Relaxed structures: Hf4ScNb11C16

A second Sc atom was put on Nb sites at different distances from the first, in Sc-doped HfNb3C4. All runs used one cell of 32 atoms, in which the atoms and the lattice relaxed.

Hf4ScNb11C16 (Immm), relaxed in r2SCAN:
{"group": "Immm", "cell": {"a": 6.395, "b": 9.048, "c": 12.798}, "sites": [["C", "4g", 0, 0.2526, 0], ["C", "4h", 0, 0.2503, 0.5], ["C", "8l", 0, 0.2514, 0.2499], ["C", "8m", 0.2452, 0.5, 0.1242], ["C", "8m", 0.2487, 0.5, 0.3728], ["Hf", "2a", 0, 0, 0], ["Hf", "2c", 0, 0, 0.5], ["Hf", "4i", 0, 0, 0.2525], ["Nb", "2d", 0, 0.5, 0], ["Nb", "4j", 0, 0.5, 0.2488], ["Nb", "16o", 0.2496, 0.2523, 0.3748], ["Sc", "2b", 0, 0.5, 0.5]]}

Hf4ScNb11C16 (Immm), relaxed in PBEsol:
{"group": "Immm", "cell": {"a": 6.349, "b": 8.981, "c": 12.706}, "sites": [["C", "4g", 0, 0.2527, 0], ["C", "4h", 0, 0.2507, 0.5], ["C", "8l", 0, 0.2516, 0.25], ["C", "8m", 0.245, 0.5, 0.1243], ["C", "8m", 0.248, 0.5, 0.373], ["Hf", "2a", 0, 0, 0], ["Hf", "2c", 0, 0, 0.5], ["Hf", "4i", 0, 0, 0.2523], ["Nb", "2d", 0, 0.5, 0], ["Nb", "4j", 0, 0.5, 0.2491], ["Nb", "16o", 0.2497, 0.2518, 0.3749], ["Sc", "2b", 0, 0.5, 0.5]]}

Hf2ScNb5C8 (P1), close pair, relaxed in r2SCAN:
32
Lattice="6.4078 0.0031 -0.003 -3.2031 -4.533 -6.41 3.2091 4.5305 -6.4112" pbc="T T T"
C 1.616 0.045 -11.178
C 4.801 0.004 -11.191
C 3.23 -2.247 -9.593
Hf 0.005 -0.012 -9.585
Nb 3.204 -0.006 -9.605
C 3.211 2.251 -9.622
Nb -1.596 -2.289 -7.986
Nb 1.606 -2.29 -8.018
C 1.639 0.003 -8.006
C 4.78 -0.005 -8.011
Nb 4.816 2.285 -8.018
Nb 8.009 2.296 -8.041
C 6.445 2.263 -6.451
C 0.006 -2.267 -6.408
C 3.203 -2.243 -6.406
Hf 0.007 0.004 -6.412
Nb 3.209 0.01 -6.413
C 3.185 2.239 -6.439
Hf 3.209 4.525 -6.408
Sc 6.412 4.527 -6.41
Nb -1.601 -2.287 -4.804
Nb 1.603 -2.286 -4.809
C 1.635 -0.005 -4.818
C 4.769 -0.027 -4.817
Sc 4.809 2.278 -4.812
Nb 8.008 2.282 -4.814
C 3.201 -2.25 -3.213
Nb 3.202 0.01 -3.219
Hf 6.409 0.011 -3.24
C 3.183 2.245 -3.179
C 1.612 0.006 -1.63
C 4.798 -0.001 -1.632

Hf2ScNb5C8 (P1), close pair, relaxed in PBEsol:
32
Lattice="6.3604 0.0033 -0.0026 -3.1799 -4.4996 -6.3638 3.1851 4.4966 -6.3642" pbc="T T T"
C 1.608 0.039 -11.1
C 4.761 0.004 -11.113
C 3.187 2.234 -9.551
C 3.204 -2.23 -9.526
Hf 0.004 -0.011 -9.517
Nb 3.18 -0.005 -9.537
Nb 1.594 -2.266 -7.957
C 4.743 -0.006 -7.952
Nb 4.779 2.263 -7.96
Nb 7.952 2.271 -7.981
Nb -1.585 -2.267 -7.931
C 1.626 0.003 -7.948
C 0.006 -2.254 -6.361
C 3.179 -2.225 -6.36
Hf 0.006 0.002 -6.365
Nb 3.185 0.008 -6.365
C 3.163 2.221 -6.389
C 6.394 2.249 -6.4
Hf 3.185 4.492 -6.362
Sc 6.364 4.494 -6.364
Nb -1.589 -2.266 -4.77
Nb 1.59 -2.266 -4.774
C 1.624 -0.006 -4.781
C 4.733 -0.025 -4.781
Sc 4.773 2.26 -4.776
Nb 7.949 2.263 -4.779
C 3.178 -2.232 -3.189
Nb 3.179 0.007 -3.193
Hf 6.361 0.01 -3.213
C 3.161 2.227 -3.158
C 1.604 0.006 -1.616
C 4.757 -0.001 -1.618

Hf2ScNb5C8 (Cmmm), far pair, relaxed in r2SCAN:
{"group": "Cmmm", "cell": {"a": 6.405, "b": 9.047, "c": 6.415}, "sites": [["C", "4i", 0, 0.2502, 0], ["C", "4j", 0, 0.2514, 0.5], ["C", "8o", 0.2482, 0.5, 0.2531], ["Hf", "2a", 0, 0, 0], ["Hf", "2d", 0, 0, 0.5], ["Nb", "2c", 0, 0.5, 0.5], ["Nb", "8m", 0.25, 0.25, 0.2496], ["Sc", "2b", 0, 0.5, 0]]}

Hf2ScNb5C8 (Cmmm), far pair, relaxed in PBEsol:
{"group": "Cmmm", "cell": {"a": 6.356, "b": 8.982, "c": 6.367}, "sites": [["C", "4i", 0, 0.2506, 0], ["C", "4j", 0, 0.2514, 0.5], ["C", "8o", 0.2477, 0.5, 0.2528], ["Hf", "2a", 0, 0, 0], ["Hf", "2d", 0, 0, 0.5], ["Nb", "2c", 0, 0.5, 0.5], ["Nb", "8m", 0.25, 0.25, 0.2496], ["Sc", "2b", 0, 0.5, 0]]}
